Relaxed structures: Au3In4Sb2

Films of Au3In4Sb2 with (010) faces were cut to different thicknesses. Each has the bulk's composition, and bare surfaces. Indices refer to the conventional cell of the ordered crystal (Immm). The in-plane lattice was held at the bulk's, and all atoms relaxed.

The (010) surface of Au3In4Sb2 (Immm), 4.7 Å film, relaxed in r2SCAN:
18
Lattice="20.047 0 0 0 4.6893 0 0 0 15.346" pbc="T T F"
Sb 2.389 0 5.489
Sb 17.658 0 5.489
Au 3.831 2.345 6.129
Au 16.216 2.345 6.129
In 5.364 0 6.522
In 14.683 0 6.522
Au 0 0 6.778
In 8.426 0 7.468
In 11.621 0 7.468
In 1.598 2.345 7.878
In 18.449 2.345 7.878
Au 10.023 2.345 8.568
In 4.659 2.345 8.824
In 15.388 2.345 8.824
Au 6.193 0 9.217
Au 13.854 0 9.217
Sb 7.635 2.345 9.857
Sb 12.412 2.345 9.857

The (010) surface of Au3In4Sb2 (Immm), 4.7 Å film, relaxed in PBEsol:
18
Lattice="19.9039 0 0 0 4.6579 0 0 0 15.346" pbc="T T F"
Sb 2.358 0 5.535
Sb 17.546 0 5.535
Au 3.803 2.329 6.13
Au 16.101 2.329 6.13
In 5.34 0 6.526
In 14.564 0 6.526
Au 0 0 6.88
In 8.367 0 7.469
In 11.537 0 7.469
In 1.585 2.329 7.877
In 18.319 2.329 7.877
Au 9.952 2.329 8.466
In 4.612 2.329 8.821
In 15.292 2.329 8.821
Au 6.149 0 9.216
Au 13.755 0 9.216
Sb 7.594 2.329 9.811
Sb 12.31 2.329 9.811

The (010) surface of Au3In4Sb2 (Immm), 7.0 Å film, relaxed in r2SCAN (doubtful: the cell's symmetry or starting geometry may have kept it from a lower structure):
27
Lattice="20.047 0 0 0 4.6893 0 0 0 17.6921" pbc="T T F"
In 8.266 0 6.24
In 11.781 0 6.24
Sb 1.695 0 6.42
Sb 18.352 0 6.42
In 4.925 0 6.476
In 15.122 0 6.476
Au 3.31 2.345 6.688
Au 10.023 2.345 6.744
Au 16.737 2.345 6.688
Au 0 0 8.846
Au 6.635 0 8.846
Au 13.412 0 8.846
In 1.59 2.345 8.846
In 5.04 2.345 8.846
Sb 8.177 2.345 8.846
Sb 11.87 2.345 8.846
In 15.007 2.345 8.846
In 18.457 2.345 8.846
Au 10.023 2.345 10.948
Au 3.31 2.345 11.004
Au 16.737 2.345 11.004
In 4.925 0 11.216
In 15.122 0 11.216
Sb 1.695 0 11.273
Sb 18.352 0 11.273
In 8.266 0 11.452
In 11.781 0 11.452

The (010) surface of Au3In4Sb2 (Immm), 7.0 Å film, relaxed in PBEsol (doubtful: the cell's symmetry or starting geometry may have kept it from a lower structure):
27
Lattice="19.9039 0 0 0 4.6579 0 0 0 17.6921" pbc="T T F"
In 8.217 0 6.3
In 11.687 0 6.3
Sb 1.662 0 6.439
Sb 18.242 0 6.439
In 4.889 0 6.5
In 15.015 0 6.5
Au 3.275 2.329 6.678
Au 9.952 2.329 6.733
Au 16.629 2.329 6.678
Au 0 0 8.846
Au 6.599 0 8.846
Au 13.305 0 8.846
In 1.589 2.329 8.846
In 4.99 2.329 8.846
Sb 8.14 2.329 8.846
Sb 11.764 2.329 8.846
In 14.914 2.329 8.846
In 18.315 2.329 8.846
Au 3.275 2.329 11.014
Au 9.952 2.329 10.959
Au 16.629 2.329 11.014
In 4.889 0 11.192
In 15.015 0 11.192
Sb 1.662 0 11.254
Sb 18.242 0 11.254
In 8.217 0 11.392
In 11.687 0 11.392
